Relaxed structures: LiHgC12

In LiHgC12, every C atom was replaced by B or Si. Each began in the structure of LiHgC12, and the atoms and the lattice relaxed within its symmetry.

LiHgB12 (P6/mmm), held on the lattice of LiHgC12, relaxed in PBE (doubtful):
{"group": "P6/mmm", "cell": {"a": 4.297, "c": 12.132}, "sites": [["B", "12n", 0, 0.3335, 0.3312], ["Hg", "1a", 0, 0, 0], ["Li", "1b", 0, 0, 0.5]]}
